Relaxed structures: TiVGe

In TiVGe, a fraction x of the V atoms was replaced by Zr. Every composition used one cell of 12 atoms with 4 of these sites, and the atoms and the lattice relaxed.

TiVGe (P4/nmm), relaxed in PBEsol (our DFT code):
{"group": "P4/nmm", "origin": 2, "cell": {"a": 3.543, "c": 6.998}, "sites": [["Ge", "2c", 0.25, 0.25, 0.2645], ["Ti", "2c", 0.25, 0.25, 0.638], ["V", "2a", 0.25, 0.75, 0]]}

TiVGe (P4/nmm), relaxed in TM (VASP):
{"group": "P4/nmm", "origin": 2, "cell": {"a": 3.559, "c": 7.02}, "sites": [["Ge", "2c", 0.25, 0.25, 0.2647], ["Ti", "2c", 0.25, 0.25, 0.6378], ["V", "2a", 0.25, 0.75, 0]]}

TiVGe (P4/nmm), relaxed in HSE12s+SOC (our DFT code):
{"group": "P4/nmm", "origin": 2, "cell": {"a": 3.55, "c": 7.002}, "sites": [["Ge", "2c", 0.25, 0.25, 0.2624], ["Ti", "2c", 0.25, 0.25, 0.6367], ["V", "2a", 0.25, 0.75, 0]]}

Ti4ZrV3Ge4 (I-42m), relaxed in r2SCAN (our DFT code):
{"group": "I-42m", "cell": {"a": 5.155, "c": 14.304}, "sites": [["Ge", "8i", 0.2391, 0.2391, 0.6353], ["Ti", "8i", 0.2461, 0.2461, 0.8188], ["V", "2b", 0, 0, 0.5], ["V", "4c", 0, 0.5, 0], ["Zr", "2a", 0, 0, 0]]}

Ti4ZrV3Ge4 (I-42m), relaxed in HSE12s+SOC (our DFT code):
{"group": "I-42m", "cell": {"a": 5.137, "c": 14.273}, "sites": [["Ge", "8i", 0.2398, 0.2398, 0.6347], ["Ti", "8i", 0.2465, 0.2465, 0.8179], ["V", "2b", 0, 0, 0.5], ["V", "4c", 0, 0.5, 0], ["Zr", "2a", 0, 0, 0]]}

Ti2ZrVGe2 (P-4m2), relaxed in PBEsol (our DFT code):
{"group": "P-4m2", "cell": {"a": 3.681, "c": 7.23}, "sites": [["Ge", "2g", 0, 0.5, 0.721], ["Ti", "2g", 0, 0.5, 0.3617], ["V", "1b", 0.5, 0.5, 0], ["Zr", "1a", 0, 0, 0]]}

Ti2ZrVGe2 (P-4m2), relaxed in TM (VASP):
{"group": "P-4m2", "cell": {"a": 3.705, "c": 7.245}, "sites": [["Ge", "2g", 0, 0.5, 0.7229], ["Ti", "2g", 0, 0.5, 0.3619], ["V", "1b", 0.5, 0.5, 0], ["Zr", "1a", 0, 0, 0]]}

Ti2ZrVGe2 (P-4m2), relaxed in HSE06 (our DFT code):
{"group": "P-4m2", "cell": {"a": 3.721, "c": 7.238}, "sites": [["Ge", "2g", 0, 0.5, 0.7226], ["Ti", "2g", 0, 0.5, 0.3621], ["V", "1b", 0.5, 0.5, 0], ["Zr", "1a", 0, 0, 0]]}

Ti2ZrVGe2 (P-4m2), relaxed in HSE12s+SOC (our DFT code):
{"group": "P-4m2", "cell": {"a": 3.727, "c": 7.232}, "sites": [["Ge", "2g", 0, 0.5, 0.7221], ["Ti", "2g", 0, 0.5, 0.362], ["V", "1b", 0.5, 0.5, 0], ["Zr", "1a", 0, 0, 0]]}

Ti4Zr3VGe4 (I-42m), relaxed in r2SCAN (our DFT code):
{"group": "I-42m", "cell": {"a": 5.359, "c": 14.702}, "sites": [["Ge", "8i", 0.2413, 0.2413, 0.3582], ["Ti", "8i", 0.2477, 0.2477, 0.1806], ["V", "2b", 0, 0, 0.5], ["Zr", "2a", 0, 0, 0], ["Zr", "4c", 0, 0.5, 0]]}

Ti4Zr3VGe4 (I-42m), relaxed in HSE12s+SOC (our DFT code):
{"group": "I-42m", "cell": {"a": 5.374, "c": 14.569}, "sites": [["Ge", "8i", 0.2428, 0.2428, 0.3586], ["Ti", "8i", 0.2485, 0.2485, 0.1803], ["V", "2b", 0, 0, 0.5], ["Zr", "2a", 0, 0, 0], ["Zr", "4c", 0, 0.5, 0]]}

TiZrGe (P4/nmm), relaxed in PBEsol (our DFT code):
{"group": "P4/nmm", "origin": 2, "cell": {"a": 3.819, "c": 7.376}, "sites": [["Ge", "2c", 0.25, 0.25, 0.2891], ["Ti", "2c", 0.25, 0.25, 0.6399], ["Zr", "2a", 0.25, 0.75, 0]]}

TiZrGe (P4/nmm), relaxed in TM (VASP):
{"group": "P4/nmm", "origin": 2, "cell": {"a": 3.841, "c": 7.381}, "sites": [["Ge", "2c", 0.25, 0.25, 0.2873], ["Ti", "2c", 0.25, 0.25, 0.6398], ["Zr", "2a", 0.25, 0.75, 0]]}

TiZrGe (P4/nmm), relaxed in HSE06 (our DFT code):
{"group": "P4/nmm", "origin": 2, "cell": {"a": 3.862, "c": 7.368}, "sites": [["Ge", "2c", 0.25, 0.25, 0.2888], ["Ti", "2c", 0.25, 0.25, 0.6408], ["Zr", "2a", 0.25, 0.75, 0]]}

TiZrGe (P4/nmm), relaxed in HSE12s+SOC (our DFT code):
{"group": "P4/nmm", "origin": 2, "cell": {"a": 3.87, "c": 7.342}, "sites": [["Ge", "2c", 0.25, 0.25, 0.289], ["Ti", "2c", 0.25, 0.25, 0.6414], ["Zr", "2a", 0.25, 0.75, 0]]}
